Relaxed structures: CdSiP2

In CdSiP2, one P atom in 16 was replaced by N or Te. All runs used one cell of 32 atoms, in which the atoms and the lattice relaxed.

N substituting for P in CdSiP2 (I-42d), 1 in 16, relaxed in r2SCAN:
32
Lattice="-5.6342 -5.681 -0.0354 -5.6342 5.681 -0.0354 -5.7005 0 -10.3005" pbc="T T T"
Si -14.139 -2.773 -10.285
Cd -11.404 0.009 -10.193
P -9.696 -1.457 -8.962
P -13.154 1.416 -8.954
P -7.322 1.436 -9
P -9.713 4.317 -8.97
Cd -11.368 2.809 -7.785
Si -8.476 -0.01 -7.736
Cd -11.235 -2.994 -7.598
Si -14.374 0.102 -7.57
N -9.901 -4.78 -6.478
P -12.768 -1.109 -6.518
P -9.901 1.172 -6.478
P -7.035 -1.109 -6.437
Cd -8.567 -2.994 -5.357
Si -5.429 0.102 -5.385
Si -11.327 -0.01 -5.219
Cd -8.435 2.809 -5.17
P -10.106 -1.457 -3.993
P -6.648 1.416 -4.001
P -6.846 -4.245 -3.92
P -4.456 -1.364 -3.95
Cd -8.398 0.009 -2.762
Si -5.663 -2.773 -2.67
Si -5.614 2.832 -2.601
Cd -2.858 0.021 -2.528
P -9.853 1.699 -1.457
P -7.051 -1.624 -1.327
P -7.051 3.997 -1.327
P -4.249 1.699 -1.198
Cd -11.244 0.021 -0.127
Si -2.854 -2.849 -0.018

N substituting for P in CdSiP2 (I-42d), 1 in 16, relaxed in PBEsol:
32
Lattice="-5.5858 -5.6296 -0.0332 -5.5858 5.6296 -0.0332 -5.6474 0 -10.3125" pbc="T T T"
Si -14.011 -2.745 -10.289
Cd -11.299 0.006 -10.203
P -9.63 -1.449 -8.969
P -13.019 1.401 -8.967
P -7.234 1.424 -9.005
P -9.646 4.281 -8.979
Cd -11.271 2.784 -7.789
Si -8.402 -0.012 -7.745
Cd -11.121 -2.981 -7.593
Si -14.242 0.103 -7.58
N -9.814 -4.71 -6.483
P -12.648 -1.121 -6.532
P -9.814 1.181 -6.483
P -6.979 -1.121 -6.434
Cd -8.506 -2.981 -5.372
Si -5.385 0.103 -5.385
Si -11.226 -0.012 -5.22
Cd -8.357 2.784 -5.177
P -9.997 -1.449 -3.996
P -4.396 -1.349 -3.953
P -6.608 1.401 -3.998
P -6.807 -4.206 -3.927
Cd -8.328 0.006 -2.762
Si -5.617 -2.745 -2.676
Si -5.564 2.809 -2.598
Cd -2.834 0.029 -2.53
P -9.766 1.667 -1.463
P -6.99 -1.59 -1.326
P -6.99 3.986 -1.326
P -4.214 1.667 -1.19
Cd -11.146 0.029 -0.123
Si -2.83 -2.82 -0.022

Te substituting for P in CdSiP2 (I-42d), 1 in 16, relaxed in r2SCAN:
32
Lattice="-5.7721 -5.7321 0.0372 -5.7721 5.7321 0.0372 -5.7024 0 -10.4569" pbc="T T T"
Cd -5.718 -0.021 -10.423
P -9.739 -1.413 -9.17
P -13.086 1.435 -9.18
P -9.726 4.27 -9.162
P -7.438 1.411 -9.147
Cd -11.615 -2.669 -8.008
Si -14.152 -0.104 -7.965
Si -8.622 0.008 -7.82
Cd -11.456 2.888 -7.805
Te -10.058 -4.54 -6.494
P -7.188 -1.191 -6.547
P -10.058 1.158 -6.494
P -12.927 -1.191 -6.44
Si -11.493 0.008 -5.167
Cd -8.659 2.888 -5.182
Cd -8.501 -2.669 -4.979
Si -5.963 -0.104 -5.023
P -6.905 -4.321 -3.877
P -4.617 -1.462 -3.862
P -10.376 -1.413 -3.818
P -7.029 1.435 -3.807
Si -5.761 -2.894 -2.55
Cd -2.853 -0.021 -2.638
Si -5.78 2.868 -2.579
Cd -8.685 -0.006 -2.465
P -7.206 -1.731 -1.265
P -4.298 1.692 -1.348
P -7.206 4.028 -1.265
P -10.115 1.692 -1.182
Cd -5.728 -0.006 -0.066
Si -2.88 2.839 -0.017
Si -8.633 2.868 0.049

Te substituting for P in CdSiP2 (I-42d), 1 in 16, relaxed in PBEsol:
32
Lattice="-5.7235 -5.6865 0.0336 -5.7235 5.6865 0.0336 -5.6609 0 -10.4516" pbc="T T T"
Cd -5.679 -0.023 -10.42
P -9.68 -1.399 -9.168
P -12.966 1.425 -9.175
P -9.679 4.234 -9.159
P -7.361 1.401 -9.147
Cd -11.529 -2.64 -8.006
Si -14.047 -0.107 -7.961
Si -8.551 0.009 -7.82
Cd -11.363 2.858 -7.805
P -7.122 -1.199 -6.556
Te -9.977 -4.481 -6.494
P -9.977 1.166 -6.494
P -12.832 -1.199 -6.433
Si -11.403 0.009 -5.169
Cd -8.591 2.858 -5.184
Cd -8.425 -2.64 -4.983
Si -5.907 -0.107 -5.028
P -6.87 -4.286 -3.876
P -4.552 -1.453 -3.864
P -10.274 -1.399 -3.821
P -6.988 1.425 -3.814
Si -5.713 -2.869 -2.552
Cd -2.828 -0.023 -2.636
Si -5.731 2.844 -2.581
Cd -8.611 -0.005 -2.475
P -7.147 -1.695 -1.269
P -4.261 1.658 -1.35
P -7.147 4.013 -1.269
P -10.032 1.658 -1.188
Cd -5.682 -0.005 -0.063
Si -8.562 2.844 0.044
Si -2.857 2.817 -0.018
